Relaxed structures: RbI3

In RbI3, every Rb atom was replaced by K or Cs. Each began in the structure of RbI3, and the atoms and the lattice relaxed within its symmetry.

KI3 (I4/mmm), unstable to distortion according to a learned potential, relaxed in PBEsol (VASP):
{"group": "I4/mmm", "cell": {"a": 4.617, "c": 15.215}, "sites": [["I", "2b", 0, 0, 0.5], ["I", "4d", 0, 0.5, 0.25], ["K", "2a", 0, 0, 0]]}

CsI3 (I4/mmm), unstable to distortion according to a learned potential, relaxed in PBEsol (VASP):
{"group": "I4/mmm", "cell": {"a": 4.94, "c": 13.406}, "sites": [["Cs", "2a", 0, 0, 0], ["I", "2b", 0, 0, 0.5], ["I", "4d", 0, 0.5, 0.25]]}

KI3 (I4/mmm), held on the lattice of RbI3, relaxed in PBEsol (VASP):
{"group": "I4/mmm", "cell": {"a": 4.737, "c": 14.553}, "sites": [["I", "2b", 0, 0, 0.5], ["I", "4d", 0, 0.5, 0.25], ["K", "2a", 0, 0, 0]]}
